Relaxed structures: FeAl3Si2

In FeAl3Si2, one Si atom in 8 was replaced by Ga, Ge or As. All runs used one cell of 24 atoms, in which the atoms and the lattice relaxed.

FeAl3Si2 (Pbcn), relaxed in r2SCAN+rVV10:
{"group": "Pbcn", "cell": {"a": 6.016, "b": 6.017, "c": 9.384}, "sites": [["Al", "4a", 0, 0, 0], ["Al", "8d", 0.1392, 0.3683, 0.136], ["Fe", "4c", 0, 0.0127, 0.25], ["Si", "8d", 0.1643, 0.3264, 0.8451]]}

FeAl3Si2 (Pbcn), relaxed in HISS:
{"group": "Pbcn", "cell": {"a": 5.972, "b": 5.974, "c": 9.319}, "sites": [["Al", "4a", 0, 0, 0], ["Al", "8d", 0.1392, 0.369, 0.1352], ["Fe", "4c", 0, 0.0138, 0.25], ["Si", "8d", 0.1663, 0.323, 0.8446]]}

Ga substituting for Si in FeAl3Si2 (Pbcn), 1 in 8, relaxed in r2SCAN:
24
Lattice="-0.0307 -6.0626 0.0013 -6.0631 -0.0308 0.0186 0.0292 0.0021 -9.3784" pbc="T T T"
Al -5.2 -3.87 -8.067
Al -3.856 -0.806 -8.092
Si -2.047 -5.027 -7.92
Si -0.988 -1.982 -7.92
Fe -0.01 -5.99 -7.028
Fe -3.018 -2.975 -7.023
Si -4.026 -5.04 -6.118
Si -5.052 -2.009 -6.146
Al -0.837 -3.841 -5.963
Al -2.17 -0.813 -5.964
Al -3.016 -3.043 -4.679
Al 0.013 -0.02 -4.685
Al -3.911 -5.256 -3.397
Al -5.206 -2.278 -3.38
Si -0.98 -4.088 -3.207
Si -2.057 -1.033 -3.246
Fe -2.992 -3.083 -2.353
Fe -0.023 -0.13 -2.36
Si -4.03 -1.054 -1.459
Ga -5.053 -4.139 -1.367
Al -2.212 -5.258 -1.292
Al -0.904 -2.192 -1.301
Al -3.046 -3.025 0.005
Al -0.027 -0.019 0

Ga substituting for Si in FeAl3Si2 (Pbcn), 1 in 8, relaxed in PBEsol:
24
Lattice="-0.0298 -6.0413 0.0012 -6.0442 -0.0298 0.0178 0.0279 0.0018 -9.3984" pbc="T T T"
Al -5.198 -3.838 -8.104
Al -3.832 -0.786 -8.133
Si -2.031 -4.991 -7.921
Si -0.995 -1.957 -7.922
Fe -0.009 -5.954 -7.043
Fe -3.01 -2.949 -7.039
Si -5.026 -1.982 -6.172
Si -4.025 -5.002 -6.144
Al -0.82 -3.811 -5.953
Al -2.178 -0.794 -5.955
Al -3.006 -3.034 -4.69
Al 0.014 -0.022 -4.696
Al -3.887 -5.25 -3.422
Al -5.206 -2.289 -3.412
Si -0.989 -4.092 -3.208
Si -2.038 -1.051 -3.24
Fe -2.983 -3.086 -2.358
Fe -0.023 -0.141 -2.365
Si -4.027 -1.072 -1.478
Ga -5.03 -4.136 -1.382
Al -2.217 -5.256 -1.275
Al -0.882 -2.207 -1.283
Al -3.035 -3.016 0.005
Al -0.028 -0.018 0

Ga substituting for Si in FeAl3Si2 (Pbcn), 1 in 8, relaxed in r2SCAN+rVV10:
24
Lattice="-0.0304 -6.0514 0.0012 -6.0519 -0.0305 0.0186 0.0291 0.0018 -9.3666" pbc="T T T"
Al -5.193 -3.861 -8.06
Al -3.847 -0.802 -8.085
Si -2.041 -5.015 -7.91
Si -0.988 -1.975 -7.91
Fe -0.009 -5.977 -7.02
Fe -3.013 -2.967 -7.014
Si -4.02 -5.028 -6.111
Si -5.041 -2.002 -6.139
Al -0.834 -3.832 -5.952
Al -2.169 -0.809 -5.954
Al -3.01 -3.037 -4.673
Al 0.013 -0.02 -4.68
Al -3.902 -5.248 -3.395
Al -5.199 -2.277 -3.38
Si -0.979 -4.083 -3.204
Si -2.051 -1.035 -3.24
Fe -2.987 -3.081 -2.35
Fe -0.023 -0.131 -2.357
Si -4.025 -1.056 -1.458
Ga -5.042 -4.133 -1.367
Al -2.21 -5.251 -1.287
Al -0.898 -2.193 -1.294
Al -3.041 -3.02 0.005
Al -0.026 -0.017 0

Ga substituting for Si in FeAl3Si2 (Pbcn), 1 in 8, relaxed in HSE06:
24
Lattice="-0.0299 -6.0451 0.0029 -6.0431 -0.0299 0.0281 0.0438 0.0044 -9.3554" pbc="T T T"
Al 0.013 -0.018 -9.352
Al -3.825 -0.794 -8.082
Al -5.171 -3.853 -8.048
Si -2.019 -4.995 -7.893
Si -0.982 -1.953 -7.884
Fe 0.003 -5.959 -7.008
Fe -2.995 -2.958 -6.998
Si -4.008 -5.009 -6.102
Si -5.013 -1.98 -6.137
Al -0.822 -3.826 -5.932
Al -2.161 -0.802 -5.936
Al -2.996 -3.033 -4.66
Al 0.017 -0.023 -4.672
Al -3.881 -5.253 -3.399
Al -5.184 -2.272 -3.372
Si -0.976 -4.09 -3.187
Si -2.043 -1.037 -3.237
Fe -0.022 -0.141 -2.353
Fe -2.977 -3.076 -2.341
Ga -5.017 -4.156 -1.368
Si -4.024 -1.065 -1.444
Al -2.206 -5.249 -1.276
Al -0.906 -2.183 -1.287
Al -3.037 -3.018 0.013

Ga substituting for Si in FeAl3Si2 (Pbcn), 1 in 8, relaxed in HISS:
24
Lattice="-0.0295 -6.0147 0.0034 -6.0111 -0.0296 0.0294 0.0459 0.0052 -9.3024" pbc="T T T"
Al 0.015 -0.018 -9.298
Al -5.14 -3.834 -8.001
Al -3.803 -0.788 -8.035
Si -2.002 -4.962 -7.85
Si -0.978 -1.936 -7.837
Fe 0.005 -5.926 -6.968
Fe -2.976 -2.941 -6.957
Si -3.988 -4.978 -6.066
Si -4.981 -1.963 -6.103
Al -0.817 -3.809 -5.899
Al -2.148 -0.795 -5.904
Al -2.977 -3.018 -4.632
Al 0.015 -0.025 -4.645
Al -3.861 -5.228 -3.378
Al -5.152 -2.258 -3.348
Si -0.97 -4.074 -3.168
Si -2.032 -1.032 -3.221
Fe -2.96 -3.061 -2.326
Fe -0.022 -0.142 -2.339
Ga -4.984 -4.146 -1.358
Si -4.008 -1.063 -1.427
Al -2.193 -5.223 -1.269
Al -0.906 -2.17 -1.28
Al -3.023 -3.005 0.013

Ge substituting for Si in FeAl3Si2 (Pbcn), 1 in 8, relaxed in r2SCAN:
24
Lattice="-0.0111 -6.0451 0.0078 -6.0485 -0.0111 -0.0061 -0.0096 0.0123 -9.4185" pbc="T T T"
Al -3.012 -3.001 -9.412
Al -0.021 -0.03 -9.413
Al -5.196 -3.841 -8.088
Al -3.873 -0.792 -8.134
Si -2.048 -5 -7.963
Si -0.989 -1.987 -7.948
Fe -6.061 -5.98 -7.06
Fe -3.031 -2.95 -7.061
Si -4.015 -5.014 -6.153
Si -5.062 -1.978 -6.175
Al -0.868 -3.828 -5.991
Al -2.178 -0.801 -6
Al -3.042 -3.02 -4.712
Al -6.049 -0.006 -4.717
Al -3.899 -5.228 -3.408
Al -5.218 -2.231 -3.435
Si -1.022 -4.065 -3.282
Si -2.049 -1.03 -3.273
Fe -3.013 -3.074 -2.364
Fe -0.02 -0.089 -2.365
Si -4.012 -1.04 -1.479
Ge -5.087 -4.051 -1.377
Al -2.179 -5.238 -1.295
Al -0.885 -2.196 -1.324

Ge substituting for Si in FeAl3Si2 (Pbcn), 1 in 8, relaxed in PBEsol:
24
Lattice="-0.0103 -6.0264 0.0077 -6.0312 -0.0103 -0.005 -0.0078 0.0121 -9.4339" pbc="T T T"
Al -3.003 -2.994 -9.426
Al -0.02 -0.029 -9.427
Al -3.848 -0.774 -8.17
Al -5.193 -3.811 -8.124
Si -2.027 -4.965 -7.96
Si -0.995 -1.963 -7.952
Fe -6.04 -5.947 -7.071
Fe -3.02 -2.927 -7.072
Si -4.012 -4.979 -6.176
Si -5.036 -1.954 -6.196
Al -0.847 -3.796 -5.977
Al -2.182 -0.784 -5.989
Al -3.033 -3.01 -4.719
Al -6.029 -0.006 -4.724
Al -5.215 -2.238 -3.461
Al -3.871 -5.229 -3.435
Si -1.027 -4.073 -3.27
Si -2.033 -1.045 -3.269
Fe -3.004 -3.079 -2.366
Fe -0.02 -0.102 -2.369
Si -4.011 -1.055 -1.49
Ge -5.063 -4.056 -1.397
Al -2.186 -5.24 -1.274
Al -0.874 -2.202 -1.304

Ge substituting for Si in FeAl3Si2 (Pbcn), 1 in 8, relaxed in r2SCAN+rVV10:
24
Lattice="-0.0107 -6.0343 0.0075 -6.0375 -0.0107 -0.0059 -0.0093 0.0118 -9.4061" pbc="T T T"
Al -3.006 -2.996 -9.399
Al -0.021 -0.029 -9.4
Al -5.188 -3.831 -8.081
Al -3.864 -0.788 -8.127
Si -2.041 -4.988 -7.952
Si -0.989 -1.981 -7.938
Fe -6.049 -5.967 -7.051
Fe -3.025 -2.943 -7.052
Si -5.051 -1.972 -6.167
Si -4.01 -5.002 -6.145
Al -0.864 -3.818 -5.98
Al -2.176 -0.798 -5.989
Al -3.036 -3.015 -4.705
Al -6.038 -0.006 -4.711
Al -3.889 -5.221 -3.407
Al -5.21 -2.23 -3.434
Si -1.021 -4.061 -3.276
Si -2.043 -1.031 -3.268
Fe -3.008 -3.072 -2.36
Fe -0.02 -0.091 -2.362
Si -4.006 -1.041 -1.477
Ge -5.075 -4.047 -1.377
Al -2.177 -5.231 -1.29
Al -0.881 -2.195 -1.318

Ge substituting for Si in FeAl3Si2 (Pbcn), 1 in 8, relaxed in HSE06:
24
Lattice="-0.0106 -6.0236 0.0081 -6.0252 -0.0106 -0.0042 -0.0067 0.0127 -9.3958" pbc="T T T"
Al -2.998 -2.988 -9.387
Al -0.019 -0.032 -9.388
Al -5.171 -3.828 -8.076
Al -3.848 -0.776 -8.13
Si -2.028 -4.966 -7.947
Si -0.994 -1.961 -7.911
Fe -6.035 -5.952 -7.041
Fe -3.017 -2.932 -7.043
Si -5.029 -1.952 -6.175
Si -4.007 -4.981 -6.134
Al -0.865 -3.817 -5.969
Al -2.178 -0.786 -5.97
Al -3.028 -3.009 -4.699
Al -6.025 -0.008 -4.704
Al -3.883 -5.209 -3.407
Al -5.203 -2.234 -3.438
Si -1.024 -4.065 -3.275
Si -2.031 -1.042 -3.253
Fe -3.001 -3.067 -2.357
Fe -0.02 -0.095 -2.359
Si -4.007 -1.052 -1.484
Ge -5.055 -4.054 -1.373
Al -2.167 -5.217 -1.284
Al -0.874 -2.199 -1.307

Ge substituting for Si in FeAl3Si2 (Pbcn), 1 in 8, relaxed in HISS:
24
Lattice="-0.0106 -5.9912 0.0073 -5.992 -0.0106 -0.0039 -0.0061 0.0115 -9.3434" pbc="T T T"
Al -2.982 -2.971 -9.335
Al -0.017 -0.035 -9.336
Al -3.822 -0.766 -8.087
Al -5.135 -3.815 -8.027
Si -2.013 -4.936 -7.914
Si -0.992 -1.944 -7.858
Fe -6.002 -5.92 -7.002
Fe -3.001 -2.915 -7.004
Si -3.99 -4.949 -6.09
Si -4.997 -1.935 -6.148
Al -0.869 -3.805 -5.942
Al -2.17 -0.775 -5.933
Al -3.011 -2.993 -4.673
Al -5.992 -0.012 -4.677
Al -3.87 -5.174 -3.382
Al -5.177 -2.231 -3.421
Si -1.022 -4.048 -3.269
Si -2.015 -1.043 -3.228
Fe -2.985 -3.05 -2.343
Fe -0.019 -0.095 -2.345
Si -3.988 -1.052 -1.482
Ge -5.02 -4.039 -1.353
Al -2.147 -5.182 -1.282
Al -0.863 -2.196 -1.297

As substituting for Si in FeAl3Si2 (Pbcn), 1 in 8, relaxed in r2SCAN:
24
Lattice="0.008 -6.0295 0.0179 -6.0379 0.008 -0.0208 -0.0326 0.0282 -9.4627" pbc="T T T"
Al -2.988 -2.958 -9.444
Al -0.048 -0.048 -9.444
Al -3.885 -0.772 -8.169
Al -5.182 -3.809 -8.098
Si -2.052 -4.977 -8.007
Si -0.982 -1.987 -7.982
Fe -6.046 -5.939 -7.1
Fe -3.035 -2.928 -7.097
Si -3.997 -4.988 -6.176
Si -5.066 -1.945 -6.198
Al -0.895 -3.817 -6.022
Al -2.182 -0.788 -6.037
Al -6.038 -5.991 -4.741
Al -3.056 -2.996 -4.738
Al -5.227 -2.193 -3.491
Al -3.882 -5.195 -3.42
Si -1.042 -4.026 -3.36
Si -2.046 -1.011 -3.305
Fe -3.028 -3.051 -2.363
Fe -0.016 -0.059 -2.367
Si -3.987 -1.01 -1.496
Al -0.875 -2.196 -1.361
Al -2.142 -5.21 -1.308
As -5.087 -3.996 -1.327

As substituting for Si in FeAl3Si2 (Pbcn), 1 in 8, relaxed in PBEsol:
24
Lattice="0.0072 -6.0126 0.0176 -6.0181 0.0072 -0.0197 -0.0307 0.0276 -9.4742" pbc="T T T"
Al -2.982 -2.955 -9.456
Al -0.044 -0.043 -9.456
Al -3.858 -0.758 -8.201
Al -5.177 -3.783 -8.133
Si -2.029 -4.943 -7.999
Si -0.988 -1.965 -7.987
Fe -6.024 -5.91 -7.108
Fe -3.022 -2.908 -7.105
Si -3.993 -4.957 -6.199
Si -5.037 -1.925 -6.215
Al -0.87 -3.785 -6.004
Al -2.182 -0.775 -6.025
Al -6.018 -5.976 -4.746
Al -3.045 -2.989 -4.743
Al -5.221 -2.199 -3.51
Al -3.853 -5.202 -3.447
Si -1.047 -4.04 -3.338
Si -2.031 -1.027 -3.302
Fe -3.017 -3.058 -2.366
Fe -0.018 -0.07 -2.37
Si -3.988 -1.027 -1.501
As -5.066 -4.003 -1.36
Al -2.152 -5.214 -1.281
Al -0.87 -2.193 -1.337

As substituting for Si in FeAl3Si2 (Pbcn), 1 in 8, relaxed in r2SCAN+rVV10:
24
Lattice="0.0082 -6.0184 0.0177 -6.0266 0.0082 -0.0207 -0.0325 0.0278 -9.4502" pbc="T T T"
Al -2.983 -2.954 -9.432
Al -0.047 -0.046 -9.432
Al -3.877 -0.769 -8.162
Al -5.173 -3.8 -8.091
Si -2.046 -4.965 -7.995
Si -0.981 -1.981 -7.973
Fe -6.034 -5.926 -7.091
Fe -3.029 -2.921 -7.088
Si -3.992 -4.976 -6.169
Si -5.054 -1.939 -6.19
Al -0.89 -3.806 -6.01
Al -2.179 -0.786 -6.027
Al -6.027 -5.98 -4.734
Al -3.05 -2.991 -4.732
Al -5.219 -2.19 -3.489
Al -3.872 -5.189 -3.419
Si -1.041 -4.023 -3.354
Si -2.04 -1.012 -3.301
Fe -3.023 -3.048 -2.36
Fe -0.016 -0.06 -2.363
Si -3.982 -1.011 -1.492
Al -0.872 -2.193 -1.355
Al -2.141 -5.203 -1.302
As -5.076 -3.991 -1.328

As substituting for Si in FeAl3Si2 (Pbcn), 1 in 8, relaxed in HSE06:
24
Lattice="0.0089 -6.0087 0.0161 -6.0107 0.0089 -0.0169 -0.0264 0.0253 -9.4434" pbc="T T T"
Al -2.966 -2.949 -9.422
Al -0.044 -0.047 -9.422
Al -3.855 -0.759 -8.164
Al -5.148 -3.802 -8.088
Si -2.037 -4.954 -8
Si -0.98 -1.968 -7.949
Fe -6.015 -5.916 -7.084
Fe -3.019 -2.915 -7.082
Si -5.029 -1.922 -6.198
Si -3.987 -4.96 -6.15
Al -0.893 -3.811 -6.01
Al -2.18 -0.777 -6.01
Al -6.01 -5.971 -4.73
Al -3.037 -2.988 -4.728
Al -5.207 -2.195 -3.495
Al -3.866 -5.174 -3.42
Si -1.035 -4.025 -3.352
Si -2.024 -1.026 -3.283
Fe -3.014 -3.044 -2.357
Fe -0.012 -0.061 -2.36
Si -3.974 -1.018 -1.503
Al -2.128 -5.189 -1.3
As -5.049 -3.998 -1.324
Al -0.858 -2.198 -1.343

As substituting for Si in FeAl3Si2 (Pbcn), 1 in 8, relaxed in HISS:
24
Lattice="0.0091 -5.9798 0.0143 -5.9804 0.0091 -0.014 -0.0219 0.0225 -9.3979" pbc="T T T"
Al -2.943 -2.933 -9.376
Al -0.04 -0.051 -9.376
Al -3.826 -0.749 -8.123
Si -2.024 -4.935 -7.986
Al -5.107 -3.797 -8.037
Si -0.973 -1.958 -7.897
Fe -5.983 -5.893 -7.048
Fe -3.001 -2.903 -7.048
Si -4.997 -1.907 -6.175
Si -3.966 -4.938 -6.097
Al -0.902 -3.81 -5.995
Al -2.172 -0.766 -5.979
Al -5.978 -5.942 -4.706
Al -3.021 -2.972 -4.705
Al -5.182 -2.191 -3.481
Al -3.857 -5.135 -3.395
Si -1.033 -4.007 -3.348
Si -2.007 -1.029 -3.26
Fe -3 -3.027 -2.344
Fe -0.009 -0.062 -2.348
Si -3.952 -1.015 -1.507
Al -2.106 -5.156 -1.303
As -5.017 -3.984 -1.297
Al -0.845 -2.198 -1.338
